Hg3MgSSe3 (Pm)

This crystal was derived from Cd3ZnSSe3 (Pm; itself made from CdSe by substitution) by replacing Zn by Mg, then replacing Cd by Hg.

Structure relaxed by r2SCAN in our DFT code. Relaxed separately: the hybrid HSE06 (VASP), PBEsol (our DFT code) and the machine-learned potential PET-OMat-S.

Computing times, on virtual CPUs of a shared AMD EPYC server
Method | k-points | One run
r2SCAN (our DFT code) | 4×6×4 | 85 s on 1 CPU
PBEsol (our DFT code) | 4×6×4 | 49 s on 1 CPU
TASK (GPAW) | 4×6×4 | not given
HISS (our DFT code) | 3×4×3 | 74 s on 2 CPUs
HSE06 (VASP) | 3×4×3 | not given
PET-OMat-S | n/a | under 1 s on 1 CPU
One run is the wall time to compute the 8-atom cell from scratch, at fixed geometry with those k-points, plus any analysis of its bands, orbitals and charges, which differs between methods. Semilocal runs correct the energies, forces and stresses of HISS (our DFT code) and HSE06 (VASP) for a coarse k-mesh, and a single run's time leaves them out.

Spin-orbit coupling is left out of the properties listed below, though the crystal holds Hg. The formation energy's elemental references include the S8 molecule. The HSE06 k-mesh is coarse, which can put its gap about 0.05 eV off.

The crystal is monoclinic (Pm). Its primitive cell in extended XYZ format, in Å:
8
Lattice="7.0017 0 0.0101 0 4.2842 0 0.0108 0 7.4025" pbc="T T T"
S 6.216 0 2.388
Mg 6.942 2.142 1.339
Se 2.54 2.142 1.287
Se 6.149 2.142 6.259
Se 2.64 0 4.887
Hg 3.655 0 2.419
Hg 3.469 2.142 6.202
Hg 6.964 0 4.885

Mg has 2 S at 2.49 and 2 Se at 2.60 to 2.61 Å.

Band gap (eV): r2SCAN gives 0.20, HSE06 gives 0.67, PBEsol gives 0.00
Formation energy (eV/atom): r2SCAN gives −0.559, HSE06 gives −0.572, PBEsol gives −0.465, PET-OMat-S gives −0.451
Volume per atom (Å³): r2SCAN gives 27.76, HSE06 gives 27.78, PBEsol gives 27.23, PET-OMat-S gives 28.76
Bulk modulus (GPa): PBEsol gives 51, PET-OMat-S gives 44
Shear modulus (GPa): PBEsol gives 14, PET-OMat-S gives 15
Debye temperature from elasticity (K): PBEsol gives 159, PET-OMat-S gives 165

The r2SCAN gap is so narrow that the bands may be crossed or inverted. The hybrid HISS in our DFT code disagrees on the band gap, giving 1.03 eV.

At 0 K, r2SCAN finds no imaginary vibration at the zone centre.